Relaxed structures: CaMg7Si4

In CaMg7Si4, one Mg atom in 14 (site 1 of 3) was replaced by Al or Bi. All runs used one cell of 24 atoms, in which the atoms and the lattice relaxed.

Al substituting for Mg (site 1 of 3) in CaMg7Si4 (P-43m), 1 in 14, relaxed in PBE (VASP):
{"group": "I-4m2", "cell": {"a": 9.127, "c": 12.847}, "sites": [["Al", "2a", 0, 0, 0], ["Ca", "4f", 0, 0.5, 0.5002], ["Mg", "2b", 0, 0, 0.5], ["Mg", "2c", 0, 0.5, 0.25], ["Mg", "2d", 0, 0.5, 0.75], ["Mg", "4e", 0, 0, 0.2511], ["Mg", "8g", 0.2491, 0.2491, 0.5], ["Mg", "8h", 0.249, 0.251, 0.25], ["Si", "8i", 0, 0.2362, 0.8761], ["Si", "8i", 0, 0.2442, 0.3721]]}

Bi substituting for Mg (site 1 of 3) in CaMg7Si4 (P-43m), 1 in 14, relaxed in PBE (VASP):
{"group": "I-4m2", "cell": {"a": 9.205, "c": 13.083}, "sites": [["Bi", "2a", 0, 0, 0], ["Ca", "4f", 0, 0.5, 0.5003], ["Mg", "2b", 0, 0, 0.5], ["Mg", "2c", 0, 0.5, 0.25], ["Mg", "2d", 0, 0.5, 0.75], ["Mg", "4e", 0, 0, 0.2559], ["Mg", "8g", 0.246, 0.246, 0.5], ["Mg", "8h", 0.2477, 0.2523, 0.25], ["Si", "8i", 0, 0.2448, 0.3728], ["Si", "8i", 0, 0.2485, 0.8664]]}
